Relaxed structures: InGaTe2

The amount of Zn in InGaTe2 was varied, by putting it in place of one In atom in cells of 32 and 16 atoms. In each cell the atoms and the lattice relaxed.

InGaTe2 (I4/mcm), relaxed in r2SCAN+SOC (our DFT code):
{"group": "I4/mcm", "cell": {"a": 8.539, "c": 6.79}, "sites": [["Ga", "4b", 0, 0.5, 0.25], ["In", "4a", 0, 0, 0.25], ["Te", "8h", 0.1689, 0.3311, 0.5]]}

Zn substituting for In in InGaTe2 (I4/mcm), 12.5% Zn, relaxed in r2SCAN (our DFT code) (doubtful: the cell's symmetry or starting geometry may have kept it from a lower structure):
{"group": "I422", "cell": {"a": 11.935, "c": 13.605}, "sites": [["Ga", "8g", 0.2495, 0.2495, 0], ["Ga", "8j", 0.2486, 0.2514, 0.75], ["In", "2b", 0, 0, 0.5], ["In", "4c", 0, 0.5, 0], ["In", "4d", 0, 0.5, 0.25], ["In", "4e", 0, 0, 0.2168], ["Te", "16k", 0.0783, 0.2516, 0.8756], ["Te", "16k", 0.0806, 0.2488, 0.3748], ["Zn", "2a", 0, 0, 0]]}

Zn substituting for In in InGaTe2 (I4/mcm), 12.5% Zn, relaxed in PBEsol (our DFT code) (doubtful: the cell's symmetry or starting geometry may have kept it from a lower structure):
{"group": "I422", "cell": {"a": 11.57, "c": 13.377}, "sites": [["Ga", "8g", 0.249, 0.249, 0], ["Ga", "8j", 0.2473, 0.2527, 0.75], ["In", "2b", 0, 0, 0.5], ["In", "4c", 0, 0.5, 0], ["In", "4d", 0, 0.5, 0.25], ["In", "4e", 0, 0, 0.2298], ["Te", "16k", 0.0698, 0.2498, 0.8763], ["Te", "16k", 0.0737, 0.2485, 0.3745], ["Zn", "2a", 0, 0, 0]]}

Zn substituting for In in InGaTe2 (I4/mcm), 12.5% Zn, relaxed in SOGGA (VASP) (doubtful: the cell's symmetry or starting geometry may have kept it from a lower structure):
{"group": "I422", "cell": {"a": 11.405, "c": 13.291}, "sites": [["Ga", "8g", 0.2487, 0.2487, 0], ["Ga", "8j", 0.2468, 0.2532, 0.75], ["In", "2b", 0, 0, 0.5], ["In", "4c", 0, 0.5, 0], ["In", "4d", 0, 0.5, 0.25], ["In", "4e", 0, 0, 0.2347], ["Te", "16k", 0.0664, 0.2486, 0.8765], ["Te", "16k", 0.0707, 0.2485, 0.3744], ["Zn", "2a", 0, 0, 0]]}

Zn substituting for In in InGaTe2 (I4/mcm), 12.5% Zn, relaxed in HSE06 (our DFT code) (doubtful: the cell's symmetry or starting geometry may have kept it from a lower structure):
{"group": "I422", "cell": {"a": 11.87, "c": 13.606}, "sites": [["Ga", "8g", 0.2484, 0.2484, 0], ["Ga", "8j", 0.2481, 0.2519, 0.75], ["In", "2b", 0, 0, 0.5], ["In", "4c", 0, 0.5, 0], ["In", "4d", 0, 0.5, 0.25], ["In", "4e", 0, 0, 0.2282], ["Te", "16k", 0.0768, 0.2499, 0.8753], ["Te", "16k", 0.0806, 0.2497, 0.3751], ["Zn", "2a", 0, 0, 0]]}

Zn substituting for In in InGaTe2 (I4/mcm), 25% Zn, relaxed in r2SCAN (our DFT code) (doubtful: the cell's symmetry or starting geometry may have kept it from a lower structure):
{"group": "P422", "cell": {"a": 8.332, "c": 6.812}, "sites": [["Ga", "2e", 0, 0.5, 0], ["Ga", "2f", 0, 0.5, 0.5], ["In", "1b", 0, 0, 0.5], ["In", "1c", 0.5, 0.5, 0], ["In", "1d", 0.5, 0.5, 0.5], ["Te", "8p", 0.1691, 0.3242, 0.2486], ["Zn", "1a", 0, 0, 0]]}

Zn substituting for In in InGaTe2 (I4/mcm), 25% Zn, relaxed in PBEsol (our DFT code) (doubtful: the cell's symmetry or starting geometry may have kept it from a lower structure):
{"group": "P422", "cell": {"a": 8.056, "c": 6.73}, "sites": [["Ga", "2e", 0, 0.5, 0], ["Ga", "2f", 0, 0.5, 0.5], ["In", "1b", 0, 0, 0.5], ["In", "1c", 0.5, 0.5, 0], ["In", "1d", 0.5, 0.5, 0.5], ["Te", "8p", 0.1754, 0.3146, 0.248], ["Zn", "1a", 0, 0, 0]]}

Zn substituting for In in InGaTe2 (I4/mcm), 25% Zn, relaxed in SOGGA (VASP) (doubtful: the cell's symmetry or starting geometry may have kept it from a lower structure):
{"group": "P422", "cell": {"a": 7.937, "c": 6.697}, "sites": [["Ga", "2e", 0, 0.5, 0], ["Ga", "2f", 0, 0.5, 0.5], ["In", "1b", 0, 0, 0.5], ["In", "1c", 0.5, 0.5, 0], ["In", "1d", 0.5, 0.5, 0.5], ["Te", "8p", 0.1779, 0.3106, 0.2476], ["Zn", "1a", 0, 0, 0]]}

Zn substituting for In in InGaTe2 (I4/mcm), 25% Zn, relaxed in r2SCAN+SOC (our DFT code) (doubtful: the cell's symmetry or starting geometry may have kept it from a lower structure):
{"group": "P422", "cell": {"a": 8.333, "c": 6.819}, "sites": [["Ga", "2e", 0, 0.5, 0], ["Ga", "2f", 0, 0.5, 0.5], ["In", "1b", 0, 0, 0.5], ["In", "1c", 0.5, 0.5, 0], ["In", "1d", 0.5, 0.5, 0.5], ["Te", "8p", 0.169, 0.3237, 0.2486], ["Zn", "1a", 0, 0, 0]]}

Zn substituting for In in InGaTe2 (I4/mcm), 25% Zn, relaxed in HSE06 (our DFT code) (doubtful: the cell's symmetry or starting geometry may have kept it from a lower structure):
{"group": "P422", "cell": {"a": 8.291, "c": 6.794}, "sites": [["Ga", "2e", 0, 0.5, 0], ["Ga", "2f", 0, 0.5, 0.5], ["In", "1b", 0, 0, 0.5], ["In", "1c", 0.5, 0.5, 0], ["In", "1d", 0.5, 0.5, 0.5], ["Te", "8p", 0.1704, 0.3229, 0.2485], ["Zn", "1a", 0, 0, 0]]}
